Relaxed structures: CdVO3

One point defect at a time was put into CdVO3: O vacancy (4-fold site); O vacancy (1-fold site). The perfect cell has 40 atoms. Its lattice was held, and the atoms relaxed.

CdVO3 (Pnma), spin-polarized, relaxed in HSE06:
{"group": "Pnma", "cell": {"a": 14.334, "b": 3.566, "c": 5.285}, "sites": [["Cd", "4c", 0.1818, 0.25, 0.1219], ["O", "4c", 0.0554, 0.25, 0.4527], ["O", "4c", 0.1132, 0.75, 0.8741], ["O", "4c", 0.192, 0.75, 0.3794], ["V", "4c", 0.0814, 0.75, 0.5739]]}

CdVO3 (Pnma), spin-polarized, relaxed in PBEsol:
{"group": "Pnma", "cell": {"a": 14.279, "b": 3.548, "c": 5.275}, "sites": [["Cd", "4c", 0.181, 0.25, 0.1116], ["O", "4c", 0.0549, 0.25, 0.4562], ["O", "4c", 0.115, 0.75, 0.8756], ["O", "4c", 0.1913, 0.75, 0.3724], ["V", "4c", 0.0823, 0.75, 0.5703]]}

CdVO3 (Pnma), spin-polarized, relaxed in r2SCAN:
{"group": "Pnma", "cell": {"a": 14.287, "b": 3.572, "c": 5.259}, "sites": [["Cd", "4c", 0.18, 0.25, 0.1246], ["O", "4c", 0.0558, 0.25, 0.4564], ["O", "4c", 0.1115, 0.75, 0.8857], ["O", "4c", 0.1926, 0.75, 0.3853], ["V", "4c", 0.0815, 0.75, 0.579]]}

A neutral O vacancy (4-fold site) in CdVO3 (Pnma), 40-atom cell, spin-polarized, relaxed in HSE06:
39
Lattice="0 3.5661 5.2852 0 -3.5661 5.2852 14.3338 0 0" pbc="T T T"
O 2.787 -0.901 2.013
O 5.553 0.892 1.982
Cd 9.789 0.892 1.988
V 13.177 0.892 2.238
O 0.805 0.892 2.376
O 13.539 -0.892 2.876
V 1.167 -0.912 3.011
O 8.787 -0.883 3.304
O 11.588 0.892 3.268
Cd 4.38 -0.692 3.532
O 4.408 -2.675 4.641
O 1.626 -0.945 4.592
Cd 11.741 -0.892 4.628
O 1.626 2.728 4.592
Cd 11.741 2.676 4.628
V 8.332 -0.894 4.887
V 8.332 2.677 4.887
O 6.353 -0.876 5.02
O 6.353 2.659 5.02
O 7.94 -2.675 5.51
O 7.973 0.892 5.569
V 5.98 -2.675 5.679
V 6.035 0.892 5.681
Cd 2.568 -2.675 5.936
O 12.714 -2.675 5.938
O 9.916 -0.901 5.907
Cd 2.993 0.892 5.933
O 12.689 0.892 5.936
O 9.916 2.684 5.907
O 5.443 0.892 7.18
O 2.787 -0.883 7.298
Cd 9.795 0.892 7.266
V 13.171 0.892 7.517
O 0.788 0.892 7.642
O 13.539 -0.891 8.161
V 1.167 -0.871 8.296
O 8.787 -0.9 8.589
O 11.583 0.892 8.556
Cd 4.38 -1.091 8.818

A neutral O vacancy (4-fold site) in CdVO3 (Pnma), 40-atom cell, spin-polarized, relaxed in PBEsol:
39
Lattice="0 3.5477 5.2745 0 -3.5477 5.2745 14.2795 0 0" pbc="T T T"
O 2.762 -0.902 1.954
O 5.512 0.887 1.99
Cd 9.736 0.887 2.045
V 13.115 0.887 2.257
O 0.802 0.887 2.367
O 13.502 -0.883 2.861
V 1.185 -0.901 2.982
O 8.782 -0.876 3.297
O 11.556 0.887 3.305
Cd 4.376 -0.679 3.461
O 4.417 -2.661 4.59
O 1.675 -0.906 4.582
O 1.675 2.68 4.582
Cd 11.701 -0.885 4.683
Cd 11.701 2.659 4.683
V 8.306 -0.887 4.902
V 8.306 2.661 4.902
O 6.336 -0.883 5.019
O 6.336 2.657 5.019
O 7.905 -2.661 5.489
O 7.912 0.887 5.535
V 5.947 -2.661 5.649
V 5.963 0.887 5.618
Cd 2.986 0.887 5.81
Cd 2.559 -2.661 5.864
O 12.635 -2.661 5.926
O 9.863 -0.89 5.943
O 12.624 0.887 5.931
O 9.863 2.664 5.943
O 5.356 0.887 7.138
O 2.762 -0.872 7.228
Cd 9.737 0.887 7.32
V 13.111 0.887 7.538
O 0.78 0.887 7.681
O 13.502 -0.891 8.135
V 1.185 -0.873 8.256
O 8.782 -0.898 8.572
O 11.551 0.887 8.586
Cd 4.376 -1.094 8.735

A neutral O vacancy (4-fold site) in CdVO3 (Pnma), 40-atom cell, spin-polarized, relaxed in r2SCAN:
39
Lattice="0 3.5716 5.259 0 -3.5716 5.259 14.2868 0 0" pbc="T T T"
O 2.788 -0.909 2.009
Cd 9.726 0.893 1.972
O 5.553 0.893 2.052
V 13.132 0.893 2.205
O 0.813 0.893 2.366
O 13.493 -0.892 2.847
V 1.174 -0.912 3.008
O 8.726 -0.883 3.237
O 11.539 0.893 3.227
Cd 4.409 -0.715 3.497
O 1.621 -0.923 4.613
Cd 11.722 -0.893 4.598
O 1.621 2.709 4.613
Cd 11.722 2.679 4.598
O 4.395 -2.679 4.655
V 8.297 -0.893 4.847
V 8.297 2.679 4.847
O 6.317 -0.878 5.032
O 6.317 2.664 5.032
O 7.913 -2.679 5.476
O 7.94 0.893 5.531
V 5.957 -2.679 5.691
V 5.992 0.893 5.697
Cd 2.538 -2.679 5.908
O 12.69 -2.679 5.855
O 9.886 -0.901 5.856
Cd 2.975 0.893 5.853
O 12.668 0.893 5.855
O 9.886 2.687 5.856
O 5.433 0.893 7.232
Cd 9.734 0.893 7.229
O 2.788 -0.877 7.268
V 13.129 0.893 7.461
O 0.795 0.893 7.627
O 13.493 -0.894 8.106
V 1.174 -0.874 8.267
O 8.726 -0.903 8.496
O 11.537 0.893 8.492
Cd 4.409 -1.071 8.756

A neutral O vacancy (1-fold site) in CdVO3 (Pnma), 40-atom cell, spin-polarized, relaxed in HSE06:
39
Lattice="0 3.5661 5.2852 0 -3.5661 5.2852 14.3338 0 0" pbc="T T T"
O 2.744 -0.896 1.988
Cd 9.774 0.892 2.047
V 13.166 0.892 2.288
O 0.793 0.892 2.41
O 13.541 -0.893 2.92
Cd 4.757 -0.611 2.912
V 1.177 -0.899 3.037
O 11.585 0.892 3.325
O 8.77 -0.857 3.35
O 1.627 -0.902 4.626
O 4.469 0.892 4.613
O 1.627 2.685 4.626
O 4.423 -2.675 4.667
Cd 11.721 -0.895 4.68
Cd 11.721 2.678 4.68
V 8.32 -0.884 4.941
V 8.32 2.668 4.941
O 6.368 -0.844 5.097
O 6.368 2.627 5.097
V 5.9 -2.675 5.46
O 7.891 -2.675 5.482
O 7.966 0.892 5.638
V 5.995 0.892 5.739
Cd 2.528 -2.675 5.91
Cd 2.65 0.892 5.903
O 12.7 -2.675 5.987
O 9.904 -0.912 5.965
O 12.689 0.892 5.985
O 9.904 2.695 5.965
O 2.744 -0.887 7.273
O 5.487 0.892 7.335
Cd 9.76 0.892 7.325
V 13.161 0.892 7.568
O 0.787 0.892 7.686
Cd 4.757 -1.172 8.197
O 13.541 -0.89 8.205
V 1.177 -0.884 8.322
O 8.77 -0.926 8.636
O 11.57 0.892 8.6

A neutral O vacancy (1-fold site) in CdVO3 (Pnma), 40-atom cell, spin-polarized, relaxed in PBEsol:
39
Lattice="0 3.5477 5.2745 0 -3.5477 5.2745 14.2795 0 0" pbc="T T T"
O 2.722 -0.894 1.966
Cd 9.73 0.887 2.09
V 13.1 0.887 2.303
O 0.779 0.887 2.428
Cd 4.793 -0.556 2.779
O 13.494 -0.886 2.896
V 1.185 -0.893 3.02
O 8.766 -0.858 3.328
O 11.546 0.887 3.353
O 1.636 -0.884 4.635
O 4.469 0.887 4.569
O 1.636 2.658 4.635
O 4.404 -2.661 4.701
Cd 11.692 -0.889 4.725
Cd 11.692 2.663 4.725
V 8.296 -0.884 4.938
V 8.296 2.658 4.938
O 6.35 -0.855 5.089
O 6.35 2.629 5.089
O 7.859 -2.661 5.428
V 5.866 -2.661 5.508
O 7.917 0.887 5.586
V 5.946 0.887 5.701
Cd 2.641 0.887 5.845
Cd 2.478 -2.661 5.86
O 12.623 -2.661 5.967
O 9.847 -0.905 5.981
O 12.618 0.887 5.969
O 9.847 2.679 5.981
O 2.722 -0.88 7.241
O 5.444 0.887 7.327
Cd 9.705 0.887 7.36
V 13.097 0.887 7.578
O 0.774 0.887 7.718
Cd 4.793 -1.218 8.053
O 13.494 -0.888 8.171
V 1.185 -0.881 8.295
O 8.766 -0.916 8.603
O 11.532 0.887 8.618

A neutral O vacancy (1-fold site) in CdVO3 (Pnma), 40-atom cell, spin-polarized, relaxed in r2SCAN:
39
Lattice="0 3.5716 5.259 0 -3.5716 5.259 14.2868 0 0" pbc="T T T"
O 2.751 -0.895 2.033
Cd 9.72 0.893 2.012
V 13.123 0.893 2.257
O 0.797 0.893 2.434
O 13.492 -0.895 2.894
Cd 4.795 -0.584 2.89
V 1.178 -0.9 3.064
O 8.725 -0.864 3.266
O 11.535 0.893 3.278
Cd 11.712 -0.896 4.643
O 4.434 0.893 4.624
Cd 11.712 2.682 4.643
O 4.391 -2.679 4.692
O 1.591 -0.901 4.682
O 1.591 2.687 4.682
V 8.289 -0.887 4.878
V 8.289 2.673 4.878
O 6.332 -0.85 5.058
O 6.332 2.636 5.058
O 7.861 -2.679 5.429
V 5.871 -2.679 5.481
O 7.941 0.893 5.572
V 5.967 0.893 5.729
Cd 2.489 -2.679 5.916
O 12.686 -2.679 5.903
O 9.874 -0.914 5.897
Cd 2.622 0.893 5.911
O 12.675 0.893 5.9
O 9.874 2.7 5.897
O 2.751 -0.891 7.292
Cd 9.708 0.893 7.268
O 5.497 0.893 7.354
V 13.121 0.893 7.51
O 0.796 0.893 7.68
Cd 4.795 -1.201 8.149
O 13.492 -0.891 8.153
V 1.178 -0.886 8.323
O 8.725 -0.921 8.525
O 11.524 0.893 8.527
